Trigonal Cu2NCl from first principles

Cu2NCl was modelled from Co2NBr (P3m1; itself made from ZnO by substitution) by replacing Br by Cl, then replacing Co by Cu.

We optimised the atoms and lattice with plane-wave PBEsol in VASP, keeping the symmetry. We then ran MS2 (VASP) on the result. For comparison we relaxed it with the machine-learned potential PET-OMat-S.

Computing times, on virtual CPUs of a shared server
Method | k-points | One run
PBEsol (VASP) | 13×13×6 | 4.3 min on 1 CPU
MS2 (VASP) | 13×13×6 | 15 min on 4 CPUs
PET-OMat-S | n/a | under 1 s on 1 CPU
One run is the wall time to compute the 4-atom cell from scratch, at fixed geometry with those k-points, plus any analysis of its bands, orbitals and charges, which differs between methods.

A machine-learned potential finds that this structure, once disturbed, distorts and gains at least 29 meV per atom. The density of states is a broadened average over interpolated bands, and can be 20% or more from the value at the Fermi level itself. The Fermi velocity is from interpolated bands, which at times puts it 10 to 20% too low. The spins were started parallel, and another order may lie lower.

The crystal is trigonal (P3m1). Its primitive cell in extended XYZ format, in Å:
4
Lattice="3.2426 0 0 -1.6213 2.8082 0 0 0 6.1882" pbc="T T T"
N 1.621 0.936 2.367
Cu 0 0 2.719
Cu 1.621 0.936 0.529
Cl 0 0 5.28

Property | PBEsol | PET-OMat-S | MS2
Formation energy (eV/atom) | 0.256 | 0.203 | n/a
Spin moment per atom (μB) | 0.16 | n/a | 0.19
Volume per atom (Å³) | 14.09 | 14.85 | n/a
Bulk modulus (GPa) | n/a | 60 | n/a
Density of states at E_F (states/eV per atom) | 0.93 | n/a | 0.58
Mean Fermi velocity (10⁵ m/s) | 2.2 | n/a | 3.1

It has no band gap in PBEsol.

At 0 K, PET-OMat-S finds it unstable, with imaginary vibration in a supercell of 16 atoms (down to 64i cm⁻¹). In PBEsol it is unstable against its elements.